Relaxed structures: Fe2As

In Fe2As, one Fe atom in 16 (12-fold site) was replaced by Mn, Ni or Zn. All runs used one cell of 24 atoms, in which the atoms and the lattice relaxed.

Mn substituting for Fe (12-fold site) in Fe2As (P4/nmm), 1 in 16, spin-polarized, relaxed in PBEsol (VASP):
{"group": "I-4m2", "cell": {"a": 7.127, "c": 11.626}, "sites": [["As", "8i", 0, 0.2527, 0.3651], ["As", "8i", 0, 0.2536, 0.8644], ["Fe", "2b", 0, 0, 0.5], ["Fe", "4f", 0, 0.5, 0.0003], ["Fe", "8g", 0.2495, 0.2495, 0.5], ["Fe", "8i", 0, 0.2448, 0.1627], ["Fe", "8i", 0, 0.2461, 0.6617], ["Mn", "2a", 0, 0, 0]]}

Zn substituting for Fe (12-fold site) in Fe2As (P4/nmm), 1 in 16, spin-polarized, relaxed in PBEsol (VASP):
{"group": "I-4m2", "cell": {"a": 7.103, "c": 11.69}, "sites": [["As", "8i", 0, 0.2571, 0.3653], ["As", "8i", 0, 0.2684, 0.8591], ["Fe", "2b", 0, 0, 0.5], ["Fe", "4f", 0, 0.5, 0.0001], ["Fe", "8g", 0.2473, 0.2473, 0], ["Fe", "8i", 0, 0.2351, 0.6627], ["Fe", "8i", 0, 0.2404, 0.1656], ["Zn", "2a", 0, 0, 0]]}
